Tetragonal Zn4CuSi from first principles

Zn4CuSi was derived from Au4CuSi (P4/mmm) by replacing Au by Zn.

r2SCAN: meta-GGA DFT (our DFT code), gave the structure
HSE06: hybrid DFT (our DFT code), relaxed for itself

Computing times, on virtual CPUs of a shared AMD EPYC server
Method | k-points | One run
r2SCAN (our DFT code) | 8×8×6 | 35 s on 1 CPU
r2SCAN+SOC (our DFT code) | 8×8×6 | 73 s on 1 CPU
HSE06 (our DFT code) | 7×7×5 | 52 s on 2 CPUs
HISS (our DFT code) | 7×7×5 | 48 s on 2 CPUs
One run is the wall time to compute the 6-atom cell from scratch, at fixed geometry with those k-points, plus any analysis of its bands, orbitals and charges, which differs between methods.

The plasma energy is the unscreened one, from the bands' slopes on the Fermi surface, which was sampled on a fine grid of its own, and not on the k-mesh. It is not the plasmon's energy, which is shifted by transitions between bands. Among metals that have been measured, Drude fits to optical data mostly come within 10% of such values for simple and noble metals. They are up to about 40% lower for transition metals and their compounds, and lower still for strongly correlated ones. The mean over directions is a root mean square. The resistivity is only the part that phonons cause in a perfect, ordered crystal, by the Boltzmann equation with harmonic phonons and no thermal expansion. In tests, half of 74 compounds measured 1.1 to 2 times r2SCAN's value, or 1.2 to 2.1 times PBEsol's, in part from their defects. A quarter measured more, carbides often several times as much, and a few about a third less than was computed. The mean over directions is the inverse of the mean conductivity, and is near a polycrystal's value. HSE06 tends to make a metal's bands too wide and its moments too large, so a GGA is often nearer to measurement.

The crystal is tetragonal (P4/mmm). Its primitive cell in POSCAR format:
Zn4CuSi
1.0
4.0561 0 0
0 4.0561 0
0 0 5.7612
Si Cu Zn
1 1 4
Direct
0.5 0.5 0.5
0 0 0
0 0.5 0.2403
0 0.5 0.7597
0.5 0 0.2403
0.5 0 0.7597

Formation energy (eV/atom): r2SCAN gives 0.083, HSE06 gives 0.103
Volume per atom (Å³): r2SCAN gives 15.80, HSE06 gives 16.50
Resistivity from phonons at 300 K (mean over directions), in μΩ cm: r2SCAN gives 7.7
Drude plasma energy (mean over directions), in eV: r2SCAN gives 7.46

It has no band gap in r2SCAN. It has none in HSE06 or HISS either. GAM in the program VASP has no result, as it relaxes the parent to another structure.

At 0 K, r2SCAN finds no imaginary vibration in a supercell of 108 atoms. In r2SCAN it is unstable against its elements.